Relaxed structures: AgAl6

Films of AgAl6 with (11-20) faces were cut to different thicknesses. Each has the bulk's composition, and bare surfaces. Indices refer to the conventional cell of the ordered crystal (R-3). On the cubic axes of the simpler crystal in which Al and Ag aren't told apart, (11-20) is of the type {321}. The in-plane lattice was held at the bulk's, and all atoms relaxed.

The (11-20) surface of AgAl6 (R-3), 3.8 Å film, relaxed in PBEsol (VASP):
7
Lattice="4.9353 0 0 -1.6731 6.1367 0 0 0 16.2235" pbc="T T F"
Al 2.859 2.438 6.722
Al 0.403 3.698 6.722
Ag 2.468 0 8.112
Al 0.121 1.347 8.112
Al 3.141 4.789 8.112
Al 2.859 2.438 9.501
Al 0.404 3.698 9.501

The (11-20) surface of AgAl6 (R-3), 7.5 Å film, relaxed in PBEsol (VASP):
14
Lattice="4.9353 0 0 -1.6731 6.1367 0 0 0 19.9974" pbc="T T F"
Al 3.074 2.205 6.616
Al 0.626 3.432 7.043
Al 3.105 4.781 7.634
Ag 0.697 6.089 7.974
Al -0.052 1.282 8.626
Al 2.441 2.642 9.275
Al 0.004 3.943 9.711
Al 2.422 5.262 10.286
Al 1.658 0.427 10.722
Al 4.151 1.786 11.371
Ag 1.728 3.116 12.023
Al -0.679 4.424 12.363
Al 1.8 5.773 12.955
Al 1.024 0.864 13.382

The (11-20) surface of AgAl6 (R-3), 11.3 Å film, relaxed in PBEsol (VASP):
21
Lattice="4.9353 0 0 -1.6731 6.1367 0 0 0 23.7714" pbc="T T F"
Al 3.12 2.231 6.619
Al 0.691 3.444 7.05
Al 3.175 4.77 7.663
Ag 0.748 6.061 7.947
Al -0.021 1.245 8.574
Al 2.439 2.58 9.24
Al -0.019 3.912 9.761
Al 2.426 5.241 10.325
Al 1.624 0.383 10.759
Al 4.119 1.724 11.294
Ag 1.631 3.068 11.886
Al -0.857 4.413 12.477
Al 1.638 5.754 13.012
Al 0.836 0.896 13.446
Al 3.282 2.225 14.011
Al 0.824 3.556 14.532
Al 3.283 4.891 15.198
Ag 2.514 0.076 15.825
Al 0.088 1.367 16.108
Al 2.572 2.692 16.722
Al 0.142 3.905 17.153
